Relaxed structures: MoAlB

One point defect at a time was put into MoAlB: Al-on-B antisite; Al vacancy; Mo vacancy. The perfect cell has 30 atoms. Its lattice was held, and the atoms relaxed.

A neutral Al-on-B antisite in MoAlB (Cmcm), 30-atom cell, relaxed in r2SCAN:
30
Lattice="3.2028 0 6.1954 -6.4056 0 3.0977 -1.6014 -6.9881 -3.0977" pbc="T T T"
B -3.189 -6.517 -0.782
Mo -4.751 -5.706 0.705
Mo -1.654 -5.706 0.844
Al -1.651 -2.783 0.802
B -1.6 -0.475 0.777
B -3.216 -6.517 2.331
B -0.012 -6.522 2.338
Al -6.406 -6.414 2.323
Al -0.034 -4.206 2.316
Al -6.406 -4.04 2.323
Mo -3.199 -1.259 2.318
Mo -0.036 -1.285 2.324
Al -3.217 -4.211 2.35
B -4.8 -0.572 3.749
Mo 1.546 -5.71 3.805
Al 1.573 -2.796 3.824
Mo -1.601 -5.754 3.872
Mo -4.749 -5.71 3.94
Al -4.776 -2.796 3.921
Al -1.601 -2.774 3.872
B -1.601 -0.465 3.872
B 1.597 -0.572 3.995
B -3.19 -6.522 5.407
Al -3.169 -4.206 5.428
Al 0.014 -4.211 5.394
Mo -3.167 -1.285 5.421
Mo -0.004 -1.259 5.426
Al -1.551 -2.783 6.942
B -1.603 -0.475 6.967
Mo -3.203 -1.293 8.519

A neutral Al-on-B antisite in MoAlB (Cmcm), 30-atom cell, relaxed in PBEsol:
30
Lattice="3.1865 0 6.1827 -6.373 0 3.0913 -1.5933 -6.9833 -3.0913" pbc="T T T"
B -3.172 -6.516 -0.782
Mo -4.724 -5.707 0.699
Mo -1.649 -5.707 0.847
Al -1.644 -2.777 0.801
B -1.591 -0.474 0.774
B -3.201 -6.516 2.328
B -0.013 -6.52 2.331
Al -6.373 -6.403 2.319
Al -3.203 -4.213 2.347
Al -0.036 -4.206 2.31
Al -6.373 -4.035 2.319
Mo -3.182 -1.254 2.313
Mo -0.037 -1.282 2.318
B -4.776 -0.57 3.744
Mo 1.537 -5.71 3.792
Al 1.564 -2.79 3.815
Mo -1.593 -5.755 3.864
Mo -4.723 -5.71 3.937
Al -4.75 -2.79 3.914
Al -1.593 -2.769 3.864
B -1.593 -0.464 3.864
B 1.589 -0.57 3.984
B -3.174 -6.52 5.397
Al -3.151 -4.206 5.418
Al 0.016 -4.213 5.382
Mo -3.15 -1.282 5.41
Mo -0.004 -1.254 5.415
Al -1.543 -2.777 6.928
B -1.595 -0.474 6.954
Mo -3.187 -1.289 8.501

A neutral Al vacancy in MoAlB (Cmcm), 30-atom cell, relaxed in r2SCAN:
29
Lattice="3.2028 0 6.1954 -6.4056 0 3.0977 -1.6014 -6.9881 -3.0977" pbc="T T T"
Mo -1.599 -5.747 -2.306
B -3.208 -6.518 -0.781
Al -3.373 -4.126 -0.651
Al -1.569 -2.799 0.725
Mo -4.804 -5.866 0.774
Mo -1.604 -5.747 0.757
B -1.61 -0.473 0.771
Al -6.235 -4.126 2.2
Al -3.34 -4.134 2.168
B -6.4 -6.518 2.33
B -3.198 -6.522 2.333
B 0 -6.514 2.323
Al 0 -4.22 2.323
Mo -3.206 -1.246 2.306
Mo 0 -1.248 2.323
Al -1.654 -2.798 3.825
Mo -4.791 -5.74 3.877
Mo -1.615 -5.74 3.867
Al -4.752 -2.798 3.919
Al 1.569 -2.799 3.921
B -4.819 -0.504 3.872
B -1.587 -0.504 3.872
B 1.61 -0.473 3.876
B -3.208 -6.522 5.411
Mo -3.199 -1.246 5.438
Mo 0.003 -1.225 5.413
Al -3.066 -4.134 5.576
B -1.601 -0.535 6.97
Mo -3.206 -1.225 8.526

A neutral Al vacancy in MoAlB (Cmcm), 30-atom cell, relaxed in PBEsol:
29
Lattice="3.1865 0 6.1827 -6.373 0 3.0913 -1.5933 -6.9833 -3.0913" pbc="T T T"
Mo -1.591 -5.748 -2.302
B -3.192 -6.515 -0.78
Al -3.358 -4.124 -0.645
Al -1.559 -2.793 0.724
Mo -4.78 -5.865 0.773
Mo -1.595 -5.748 0.756
B -1.602 -0.471 0.769
Al -6.201 -4.124 2.191
Al -3.325 -4.131 2.16
B -6.368 -6.515 2.325
B -3.181 -6.519 2.328
B 0 -6.512 2.319
Al 0 -4.223 2.319
Mo -3.19 -1.243 2.301
Mo 0 -1.243 2.319
Al -1.644 -2.793 3.818
Mo -4.766 -5.742 3.869
Mo -1.607 -5.742 3.86
Al -4.729 -2.793 3.91
Al 1.559 -2.793 3.913
B -4.794 -0.502 3.864
B -1.579 -0.502 3.864
B 1.602 -0.471 3.868
B -3.192 -6.519 5.4
Mo -3.183 -1.243 5.427
Mo 0.002 -1.222 5.403
Al -3.048 -4.131 5.568
B -1.593 -0.533 6.956
Mo -3.189 -1.222 8.508

A neutral Mo vacancy in MoAlB (Cmcm), 30-atom cell, relaxed in r2SCAN:
29
Lattice="3.2028 0 6.1954 -6.4056 0 3.0977 -1.6014 -6.9881 -3.0977" pbc="T T T"
Mo -1.602 -5.798 -2.336
B -3.187 -6.512 -0.775
Al -3.181 -4.162 -0.724
Al -1.464 -2.708 0.7
Mo -4.803 -5.763 0.757
Mo -1.603 -5.763 0.792
B -1.598 -0.463 0.777
B -6.406 -6.559 2.323
B 0.065 -6.606 2.33
B -3.218 -6.512 2.324
Al -6.406 -4.329 2.323
Al -3.224 -4.162 2.273
Mo -3.218 -1.224 2.314
Al 0.053 -4.188 2.353
Mo 0.009 -1.252 2.361
Al -4.93 -2.707 3.755
Mo -4.803 -5.798 3.885
Mo -1.601 -5.736 3.872
Al -1.601 -2.782 3.872
B -4.815 -0.469 3.855
B -1.601 -0.468 3.872
B 1.612 -0.469 3.889
Al 1.727 -2.707 3.989
B -3.267 -6.606 5.415
Al -3.256 -4.188 5.391
Mo -3.212 -1.252 5.383
Mo 0.015 -1.224 5.43
Al -1.739 -2.708 7.044
B -1.605 -0.463 6.967

A neutral Mo vacancy in MoAlB (Cmcm), 30-atom cell, relaxed in PBEsol:
29
Lattice="3.1865 0 6.1827 -6.373 0 3.0913 -1.5933 -6.9833 -3.0913" pbc="T T T"
Mo -1.594 -5.797 -2.33
B -3.171 -6.509 -0.773
Al -3.168 -4.165 -0.722
Al -1.453 -2.698 0.693
Mo -4.78 -5.765 0.754
Mo -1.593 -5.765 0.792
B -1.587 -0.462 0.777
B -6.373 -6.557 2.319
B 0.067 -6.602 2.325
B -3.202 -6.509 2.319
Al -6.373 -4.331 2.319
Al -3.205 -4.165 2.268
Al 0.054 -4.19 2.349
Mo -3.199 -1.219 2.309
Mo 0.011 -1.247 2.36
Al -4.909 -2.696 3.741
B -4.792 -0.468 3.847
Mo -4.779 -5.797 3.876
Mo -1.593 -5.74 3.864
Al -1.593 -2.776 3.864
B -1.593 -0.468 3.864
B 1.606 -0.468 3.881
Al 1.723 -2.696 3.987
B -3.253 -6.602 5.403
Al -3.24 -4.19 5.379
Mo -3.197 -1.247 5.368
Mo 0.012 -1.219 5.419
Al -1.733 -2.698 7.035
B -1.599 -0.462 6.952
